Computed properties of CrFe4B2Si (I4/mcm)

This crystal was built from MnFe4B2Si (I4/mcm) by replacing Mn by Cr.

How was it computed?
PBEsol: plane-wave DFT (GPAW), gave the structure
PET-OMat-S: machine-learned potential, relaxed for itself
TPSS: meta-GGA DFT (VASP), at the PBEsol geometry
LDA: plane-wave DFT (VASP), at the PBEsol geometry

Computing times, on virtual CPUs of a shared server
Method | k-points | One run
PBEsol (GPAW) | 8×8×8 | 5.4 min on 8 CPUs
LDA (VASP) | 8×8×8 | not given
TPSS (VASP) | 8×8×8 | not given
PET-OMat-S | n/a | under 1 s on 1 CPU
One run is the wall time to compute the 16-atom cell from scratch, at fixed geometry with those k-points, plus any analysis of its bands, orbitals and charges, which differs between methods.

The density of states is a broadened average over interpolated bands, and can be 20% or more from the value at the Fermi level itself. The spins were started parallel, and another order may lie lower.

What does the calculation predict?
Property | Method and value
Formation energy (eV/atom) | PET-OMat-S gives −0.326
Spin moment per atom (μB) | PBEsol gives 0.74, TPSS gives 0.82, LDA gives 0.44
Volume per atom (Å³) | PBEsol gives 9.55, PET-OMat-S gives 9.77
Bulk modulus (GPa) | PET-OMat-S gives 199
Density of states within 0.4 eV of E_F (states/eV per atom) | PBEsol gives 0.97, TPSS gives 0.82, LDA gives 1.15

It has no band gap in PBEsol, and the states at the Fermi level are mainly Fe d.

What is known of its stability?
At 0 K, PET-OMat-S finds no imaginary vibration at the zone centre.

Where are the atoms?
Tetragonal, I4/mcm (No. 140), with a = 5.516 Å, c = 10.041 Å
B 8h (0.121, 0.379, 0)
Si 4a (0, 0, 1/4)
Cr 4c (0, 0, 0)
Fe 16l (0.333, 0.167, 0.1355)